Computed properties of Rb4Al3GaSi2Ge2 (Imm2)

Rb4Al3GaSi2Ge2 was built from Rb2Ga2SiGe (P-6m2) by replacing 75% of the Ga by Al in an ordered pattern.

Method
We optimised the atoms and lattice with plane-wave r2SCAN in our DFT code, keeping the symmetry. For comparison we relaxed it with PBEsol (our DFT code) and the machine-learned potential PET-MAD-S 1.6.

Computing times, on virtual CPUs of a shared AMD EPYC server
Method | k-points | One run
r2SCAN (our DFT code) | 6×6×6 | 3.1 min on 1 CPU
PBEsol (our DFT code) | 6×6×6 | 1.9 min on 1 CPU
SCAN (GPAW) | 6×6×6 | not given
HSE06 (our DFT code) | 4×4×4 | 1.9 min on 4 CPUs
G0W0@r2SCAN (VASP) | 2×2×2 | not given
evGW@r2SCAN (VASP) | 2×2×2 | not given
PET-MAD-S 1.6 | n/a | under 1 s on 1 CPU
One run is the wall time to compute the 12-atom cell from scratch, at fixed geometry with those k-points, plus any analysis of its bands, orbitals and charges, which differs between methods. Semilocal runs correct the energies, forces and stresses of HSE06 (our DFT code) for a coarse k-mesh, and a single run's time leaves them out.

Structure
The crystal is orthorhombic (Imm2). Its primitive cell in POSCAR format:
Rb4Al3GaSi2Ge2
1.0
-4.2598 0 0
0 7.3727 0
2.1299 3.6864 -11.6365
Si Al Ga Ge Rb
2 3 1 2 4
Direct
0.4998 0.1669 0.9996
0.0002 0.6664 0.0004
0.5002 0.833 0.0005
0.9998 0.3334 0.9995
0.25 0.4177 0.5
0.75 0.9162 0.5
0.25 0.0825 0.5
0.75 0.584 0.5
0.8752 0.1228 0.7503
0.3744 0.6276 0.7487
0.6248 0.3731 0.2497
0.1256 0.8763 0.2513

Properties
Band gap (eV): r2SCAN gives 0.40, PBEsol gives 0.18
Formation energy (eV/atom): r2SCAN gives −0.157, PBEsol gives −0.070, PET-MAD-S 1.6 gives −0.153
Volume per atom (Å³): r2SCAN gives 30.46, PBEsol gives 29.79, PET-MAD-S 1.6 gives 30.19
Bulk modulus (GPa): PBEsol gives 32, PET-MAD-S 1.6 gives 34

In r2SCAN the gap is nearly direct in this ordered cell. evGW@r2SCAN tends to overestimate gaps. The self-consistent evGW@r2SCAN in the program VASP gives a band gap of 0.44 eV.

Stability
At 0 K, r2SCAN finds no imaginary vibration at the zone centre. Its r2SCAN energy of mixing from Rb2Ga2SiGe and Rb2Al2SiGe in the P-6m2 structure is +3 meV/atom.